Relaxed structures: PdAgZnIn

In PdAgZnIn, every In atom was replaced by Al, Ga, Cd or Tl. Each began in the structure of PdAgZnIn, and the atoms and the lattice relaxed within its symmetry.

PdAgZnIn (F-43m), relaxed in PBEsol (our DFT code):
{"group": "F-43m", "cell": {"a": 6.383}, "sites": [["Ag", "4b", 0, 0, 0.5], ["In", "4d", 0.25, 0.25, 0.75], ["Pd", "4a", 0, 0, 0], ["Zn", "4c", 0.25, 0.25, 0.25]]}

PdAgZnIn (F-43m), relaxed in optB86b-vdW (VASP):
{"group": "F-43m", "cell": {"a": 6.44}, "sites": [["Ag", "4b", 0, 0, 0.5], ["In", "4d", 0.25, 0.25, 0.75], ["Pd", "4a", 0, 0, 0], ["Zn", "4c", 0.25, 0.25, 0.25]]}

PdAgZnIn (F-43m), relaxed in mBEEF (VASP):
{"group": "F-43m", "cell": {"a": 6.412}, "sites": [["Ag", "4b", 0, 0, 0.5], ["In", "4d", 0.25, 0.25, 0.75], ["Pd", "4a", 0, 0, 0], ["Zn", "4c", 0.25, 0.25, 0.25]]}

PdAgZnIn (F-43m), relaxed in r2SCAN+SOC (our DFT code):
{"group": "F-43m", "cell": {"a": 6.424}, "sites": [["Ag", "4b", 0, 0, 0.5], ["In", "4d", 0.25, 0.25, 0.75], ["Pd", "4a", 0, 0, 0], ["Zn", "4c", 0.25, 0.25, 0.25]]}

PdAgZnIn (F-43m), relaxed in HSE06 (our DFT code):
{"group": "F-43m", "cell": {"a": 6.463}, "sites": [["Ag", "4b", 0, 0, 0.5], ["In", "4d", 0.25, 0.25, 0.75], ["Pd", "4a", 0, 0, 0], ["Zn", "4c", 0.25, 0.25, 0.25]]}

PdAgZnIn (F-43m), relaxed in optB88-vdW (CP2K):
{"group": "F-43m", "cell": {"a": 6.54}, "sites": [["Ag", "4b", 0, 0, 0.5], ["In", "4d", 0.25, 0.25, 0.75], ["Pd", "4a", 0, 0, 0], ["Zn", "4c", 0.25, 0.25, 0.25]]}

PdAgZnAl (F-43m), relaxed in PBEsol (our DFT code):
{"group": "F-43m", "cell": {"a": 6.158}, "sites": [["Ag", "4b", 0, 0, 0.5], ["Al", "4d", 0.25, 0.25, 0.75], ["Pd", "4a", 0, 0, 0], ["Zn", "4c", 0.25, 0.25, 0.25]]}

PdAgZnAl (F-43m), relaxed in r2SCAN+SOC (our DFT code):
{"group": "F-43m", "cell": {"a": 6.187}, "sites": [["Ag", "4b", 0, 0, 0.5], ["Al", "4d", 0.25, 0.25, 0.75], ["Pd", "4a", 0, 0, 0], ["Zn", "4c", 0.25, 0.25, 0.25]]}

PdAgZnAl (F-43m), relaxed in HSE06 (our DFT code):
{"group": "F-43m", "cell": {"a": 6.222}, "sites": [["Ag", "4b", 0, 0, 0.5], ["Al", "4d", 0.25, 0.25, 0.75], ["Pd", "4a", 0, 0, 0], ["Zn", "4c", 0.25, 0.25, 0.25]]}

PdAgZnAl (F-43m), relaxed in optB88-vdW (CP2K):
{"group": "F-43m", "cell": {"a": 6.284}, "sites": [["Ag", "4b", 0, 0, 0.5], ["Al", "4d", 0.25, 0.25, 0.75], ["Pd", "4a", 0, 0, 0], ["Zn", "4c", 0.25, 0.25, 0.25]]}

PdAgZnGa (F-43m), relaxed in PBEsol (our DFT code):
{"group": "F-43m", "cell": {"a": 6.174}, "sites": [["Ag", "4b", 0, 0, 0.5], ["Ga", "4d", 0.25, 0.25, 0.75], ["Pd", "4a", 0, 0, 0], ["Zn", "4c", 0.25, 0.25, 0.25]]}

PdAgZnGa (F-43m), relaxed in r2SCAN+SOC (our DFT code):
{"group": "F-43m", "cell": {"a": 6.209}, "sites": [["Ag", "4b", 0, 0, 0.5], ["Ga", "4d", 0.25, 0.25, 0.75], ["Pd", "4a", 0, 0, 0], ["Zn", "4c", 0.25, 0.25, 0.25]]}

PdAgZnGa (F-43m), relaxed in HSE06 (our DFT code):
{"group": "F-43m", "cell": {"a": 6.249}, "sites": [["Ag", "4b", 0, 0, 0.5], ["Ga", "4d", 0.25, 0.25, 0.75], ["Pd", "4a", 0, 0, 0], ["Zn", "4c", 0.25, 0.25, 0.25]]}

PdAgZnGa (F-43m), relaxed in optB88-vdW (CP2K):
{"group": "F-43m", "cell": {"a": 6.332}, "sites": [["Ag", "4b", 0, 0, 0.5], ["Ga", "4d", 0.25, 0.25, 0.75], ["Pd", "4a", 0, 0, 0], ["Zn", "4c", 0.25, 0.25, 0.25]]}

PdAgZnCd (F-43m), unstable to distortion according to a learned potential, relaxed in PBEsol (our DFT code):
{"group": "F-43m", "cell": {"a": 6.337}, "sites": [["Ag", "4b", 0, 0, 0.5], ["Cd", "4d", 0.25, 0.25, 0.75], ["Pd", "4a", 0, 0, 0], ["Zn", "4c", 0.25, 0.25, 0.25]]}

PdAgZnCd (F-43m), unstable to distortion according to a learned potential, relaxed in r2SCAN+SOC (our DFT code):
{"group": "F-43m", "cell": {"a": 6.385}, "sites": [["Ag", "4b", 0, 0, 0.5], ["Cd", "4d", 0.25, 0.25, 0.75], ["Pd", "4a", 0, 0, 0], ["Zn", "4c", 0.25, 0.25, 0.25]]}

PdAgZnCd (F-43m), unstable to distortion according to a learned potential, relaxed in HSE06 (our DFT code):
{"group": "F-43m", "cell": {"a": 6.432}, "sites": [["Ag", "4b", 0, 0, 0.5], ["Cd", "4d", 0.25, 0.25, 0.75], ["Pd", "4a", 0, 0, 0], ["Zn", "4c", 0.25, 0.25, 0.25]]}

PdAgZnCd (F-43m), unstable to distortion according to a learned potential, relaxed in optB88-vdW (CP2K):
{"group": "F-43m", "cell": {"a": 6.502}, "sites": [["Ag", "4b", 0, 0, 0.5], ["Cd", "4d", 0.25, 0.25, 0.75], ["Pd", "4a", 0, 0, 0], ["Zn", "4c", 0.25, 0.25, 0.25]]}

PdAgZnTl (F-43m), unstable to distortion according to a learned potential, relaxed in PBEsol (our DFT code):
{"group": "F-43m", "cell": {"a": 6.475}, "sites": [["Ag", "4b", 0, 0, 0.5], ["Pd", "4a", 0, 0, 0], ["Tl", "4d", 0.25, 0.25, 0.75], ["Zn", "4c", 0.25, 0.25, 0.25]]}

PdAgZnTl (F-43m), unstable to distortion according to a learned potential, relaxed in optB86b-vdW (VASP):
{"group": "F-43m", "cell": {"a": 6.554}, "sites": [["Ag", "4b", 0, 0, 0.5], ["Pd", "4a", 0, 0, 0], ["Tl", "4d", 0.25, 0.25, 0.75], ["Zn", "4c", 0.25, 0.25, 0.25]]}

PdAgZnTl (F-43m), unstable to distortion according to a learned potential, relaxed in mBEEF (VASP):
{"group": "F-43m", "cell": {"a": 6.539}, "sites": [["Ag", "4b", 0, 0, 0.5], ["Pd", "4a", 0, 0, 0], ["Tl", "4d", 0.25, 0.25, 0.75], ["Zn", "4c", 0.25, 0.25, 0.25]]}

PdAgZnTl (F-43m), unstable to distortion according to a learned potential, relaxed in r2SCAN+SOC (our DFT code):
{"group": "F-43m", "cell": {"a": 6.521}, "sites": [["Ag", "4b", 0, 0, 0.5], ["Pd", "4a", 0, 0, 0], ["Tl", "4d", 0.25, 0.25, 0.75], ["Zn", "4c", 0.25, 0.25, 0.25]]}

PdAgZnTl (F-43m), unstable to distortion according to a learned potential, relaxed in HSE06 (our DFT code):
{"group": "F-43m", "cell": {"a": 6.559}, "sites": [["Ag", "4b", 0, 0, 0.5], ["Pd", "4a", 0, 0, 0], ["Tl", "4d", 0.25, 0.25, 0.75], ["Zn", "4c", 0.25, 0.25, 0.25]]}

PdAgZnTl (F-43m), unstable to distortion according to a learned potential, relaxed in optB88-vdW (CP2K):
{"group": "F-43m", "cell": {"a": 6.68}, "sites": [["Ag", "4b", 0, 0, 0.5], ["Pd", "4a", 0, 0, 0], ["Tl", "4d", 0.25, 0.25, 0.75], ["Zn", "4c", 0.25, 0.25, 0.25]]}

PdAgZnAl (F-43m), held on the lattice of PdAgZnIn, relaxed in r2SCAN (our DFT code):
{"group": "F-43m", "cell": {"a": 6.427}, "sites": [["Ag", "4b", 0, 0, 0.5], ["Al", "4d", 0.25, 0.25, 0.75], ["Pd", "4a", 0, 0, 0], ["Zn", "4c", 0.25, 0.25, 0.25]]}

PdAgZnAl (F-43m), held on the lattice of PdAgZnIn, relaxed in PBEsol (our DFT code):
{"group": "F-43m", "cell": {"a": 6.383}, "sites": [["Ag", "4b", 0, 0, 0.5], ["Al", "4d", 0.25, 0.25, 0.75], ["Pd", "4a", 0, 0, 0], ["Zn", "4c", 0.25, 0.25, 0.25]]}

PdAgZnAl (F-43m), held on the lattice of PdAgZnIn, relaxed in r2SCAN+SOC (our DFT code):
{"group": "F-43m", "cell": {"a": 6.425}, "sites": [["Ag", "4b", 0, 0, 0.5], ["Al", "4d", 0.25, 0.25, 0.75], ["Pd", "4a", 0, 0, 0], ["Zn", "4c", 0.25, 0.25, 0.25]]}

PdAgZnAl (F-43m), held on the lattice of PdAgZnIn, relaxed in HSE06 (our DFT code):
{"group": "F-43m", "cell": {"a": 6.463}, "sites": [["Ag", "4b", 0, 0, 0.5], ["Al", "4d", 0.25, 0.25, 0.75], ["Pd", "4a", 0, 0, 0], ["Zn", "4c", 0.25, 0.25, 0.25]]}

PdAgZnAl (F-43m), held on the lattice of PdAgZnIn, relaxed in optB88-vdW (CP2K):
{"group": "F-43m", "cell": {"a": 6.54}, "sites": [["Ag", "4b", 0, 0, 0.5], ["Al", "4d", 0.25, 0.25, 0.75], ["Pd", "4a", 0, 0, 0], ["Zn", "4c", 0.25, 0.25, 0.25]]}
